Monoclinic RbCoSe2 from first principles

This crystal was derived from RbFeSe2 (C2/c) by replacing Fe by Co.

Method
We optimised the atoms and lattice with plane-wave PBEsol in VASP, keeping the symmetry. We then ran the hybrid HSE06 (VASP) and r2SCAN (VASP) on the result. For comparison we relaxed it with the machine-learned potential SevenNet-0.

Computing times, on virtual CPUs of a shared Intel Xeon server
Method | k-points | One run
PBEsol (VASP) | 6×4×3 | not given
r2SCAN (VASP) | 6×4×3 | not given
HSE06 (VASP) | 3×3×2 | not given
SevenNet-0 | n/a | under 1 s on 1 CPU
PBEsol+DMFT (w2dynamics) | 6×6×6 | 11 min on 8 CPUs
One run is the wall time to compute the 16-atom cell from scratch, at fixed geometry with those k-points, plus any analysis of its bands, orbitals and charges, which differs between methods. DMFT's k-points and times are for primitive cells, which can have fewer atoms, and one run covers its bands and all the iterations of its loop.

The density of states is a broadened average over interpolated bands, and can be 20% or more from the value at the Fermi level itself. Bulk RbCoSe2 was computed with one antiparallel order, which can lower its symmetry. At its relaxed geometry under PBEsol, the parallel order ends within 15 meV per magnetic atom, so the true order is left open.

Properties
Property | Method and value
Formation energy (eV/atom) | PBEsol gives −0.570, SevenNet-0 gives −0.618
Spin moment per atom (μB) | PBEsol gives 0.00, HSE06 gives 0.08, r2SCAN gives 0.00
Volume per atom (Å³) | PBEsol gives 26.24, SevenNet-0 gives 30.41
Bulk modulus (GPa) | SevenNet-0 gives 12
Density of states within 0.4 eV of E_F (states/eV per atom) | PBEsol gives 0.86, r2SCAN gives 0.61

It has no band gap in PBEsol, and the states at the Fermi level are mainly Co d and Se p. Dynamical mean-field theory (PBEsol+DMFT in w2dynamics; U = 7.3 eV and J = 0.88 eV on Co d; a static U of 3 eV on Se p) describes the paramagnet at 600 K. Such results depend on U and J, and some true Mott insulators stay metals. The paramagnet is a Fermi liquid. It has a mass enhancement of 1.6 and no large unscreened d moment.

Stability
At 0 K, SevenNet-0 finds no imaginary vibration in a supercell of 64 atoms.

Structure
The crystal is monoclinic, C2/c (No. 15), with a = 7.223 Å, b = 11.525 Å, c = 5.446 Å, β = 112.2°. Its sites are Co 4e (0, 0.4980, 1/4); Se 8f (0.190, 0.3884, 0.091); Rb 4e (0, 0.1377, 1/4).